Relaxed structures: Pb3Zr2TiO9

Biaxial strain was applied to Pb3Zr2TiO9 in the (001) plane. Positive strain is tensile. Indices refer to the conventional cell of the ordered crystal (Pm). The atoms and the rest of the lattice relaxed, so that the only stress is the imposed one.

Pb3Zr2TiO9 (Pm), -2% biaxial strain in the (001) plane, relaxed in PBEsol (Quantum ESPRESSO):
{"group": "Pm", "cell": {"a": 4.133, "b": 3.97, "c": 12.521, "beta": 91.25}, "sites": [["O", "1a", 0.5447, 0, 0.4664], ["O", "1a", 0.5539, 0, 0.1526], ["O", "1a", 0.5563, 0, 0.8118], ["O", "1b", 0.0218, 0.5, 0.4734], ["O", "1b", 0.0278, 0.5, 0.8153], ["O", "1b", 0.051, 0.5, 0.1531], ["O", "1b", 0.5512, 0.5, 0.6564], ["O", "1b", 0.5522, 0.5, 0.3109], ["O", "1b", 0.562, 0.5, 0.9998], ["Pb", "1a", 0.9588, 0, 0.3376], ["Pb", "1a", 0.9639, 0, 0.0277], ["Pb", "1a", 0.966, 0, 0.6838], ["Ti", "1b", 0.4919, 0.5, 0.1671], ["Zr", "1b", 0.5075, 0.5, 0.4973], ["Zr", "1b", 0.5119, 0.5, 0.8398]]}

Pb3Zr2TiO9 (Pm), -1% biaxial strain in the (001) plane, relaxed in PBEsol (Quantum ESPRESSO):
{"group": "Pm", "cell": {"a": 4.176, "b": 4.011, "c": 12.324, "beta": 91.25}, "sites": [["O", "1a", 0.5553, 0, 0.4714], ["O", "1a", 0.5564, 0, 0.1538], ["O", "1a", 0.5665, 0, 0.8167], ["O", "1b", 0.0242, 0.5, 0.4764], ["O", "1b", 0.0298, 0.5, 0.8167], ["O", "1b", 0.0565, 0.5, 0.1538], ["O", "1b", 0.5558, 0.5, 0.6575], ["O", "1b", 0.5594, 0.5, 0.3123], ["O", "1b", 0.5684, 0.5, 0.0007], ["Pb", "1a", 0.9472, 0, 0.3348], ["Pb", "1a", 0.9509, 0, 0.0232], ["Pb", "1a", 0.9546, 0, 0.6803], ["Ti", "1b", 0.4867, 0.5, 0.1646], ["Zr", "1b", 0.5025, 0.5, 0.4944], ["Zr", "1b", 0.5068, 0.5, 0.8364]]}

Pb3Zr2TiO9 (Pm), +1% biaxial strain in the (001) plane, relaxed in PBEsol (Quantum ESPRESSO):
{"group": "Pm", "cell": {"a": 4.26, "b": 4.092, "c": 12.043, "beta": 90.98}, "sites": [["O", "1a", 0.5609, 0, 0.1564], ["O", "1a", 0.5675, 0, 0.481], ["O", "1a", 0.5715, 0, 0.8244], ["O", "1b", 0.0307, 0.5, 0.4819], ["O", "1b", 0.0329, 0.5, 0.8215], ["O", "1b", 0.0675, 0.5, 0.1554], ["O", "1b", 0.5674, 0.5, 0.6584], ["O", "1b", 0.5736, 0.5, 0.3142], ["O", "1b", 0.5789, 0.5, 0.0019], ["Pb", "1a", 0.9305, 0, 0.329], ["Pb", "1a", 0.9322, 0, 0.014], ["Pb", "1a", 0.9339, 0, 0.6725], ["Ti", "1b", 0.481, 0.5, 0.1608], ["Zr", "1b", 0.4952, 0.5, 0.4897], ["Zr", "1b", 0.4973, 0.5, 0.8319]]}

Pb3Zr2TiO9 (Pm), +2% biaxial strain in the (001) plane, relaxed in PBEsol (Quantum ESPRESSO):
{"group": "Pm", "cell": {"a": 4.302, "b": 4.132, "c": 11.937, "beta": 90.68}, "sites": [["O", "1a", 0.563, 0, 0.1577], ["O", "1a", 0.5689, 0, 0.4845], ["O", "1a", 0.5704, 0, 0.8272], ["O", "1b", 0.0342, 0.5, 0.485], ["O", "1b", 0.035, 0.5, 0.8246], ["O", "1b", 0.0728, 0.5, 0.1567], ["O", "1b", 0.573, 0.5, 0.6589], ["O", "1b", 0.5804, 0.5, 0.3149], ["O", "1b", 0.5834, 0.5, 0.0024], ["Pb", "1a", 0.9242, 0, 0.3252], ["Pb", "1a", 0.9251, 0, 0.0088], ["Pb", "1a", 0.9258, 0, 0.6677], ["Ti", "1b", 0.4795, 0.5, 0.1598], ["Zr", "1b", 0.4921, 0.5, 0.4887], ["Zr", "1b", 0.493, 0.5, 0.831]]}

Pb3Zr2TiO9 (Pm), +2% biaxial strain in the (001) plane, other dimensions held, relaxed in PBEsol (Quantum ESPRESSO):
{"group": "Pm", "cell": {"a": 4.302, "b": 4.132, "c": 12.165, "beta": 91.15}, "sites": [["O", "1a", 0.5635, 0, 0.1564], ["O", "1a", 0.5671, 0, 0.4807], ["O", "1a", 0.5711, 0, 0.8241], ["O", "1b", 0.0357, 0.5, 0.4809], ["O", "1b", 0.0378, 0.5, 0.8206], ["O", "1b", 0.074, 0.5, 0.1546], ["O", "1b", 0.5683, 0.5, 0.6581], ["O", "1b", 0.5738, 0.5, 0.3138], ["O", "1b", 0.5792, 0.5, 0.0014], ["Pb", "1a", 0.9233, 0, 0.3305], ["Pb", "1a", 0.9248, 0, 0.0154], ["Pb", "1a", 0.9278, 0, 0.6743], ["Ti", "1b", 0.4813, 0.5, 0.1608], ["Zr", "1b", 0.4955, 0.5, 0.4897], ["Zr", "1b", 0.4978, 0.5, 0.8317]]}
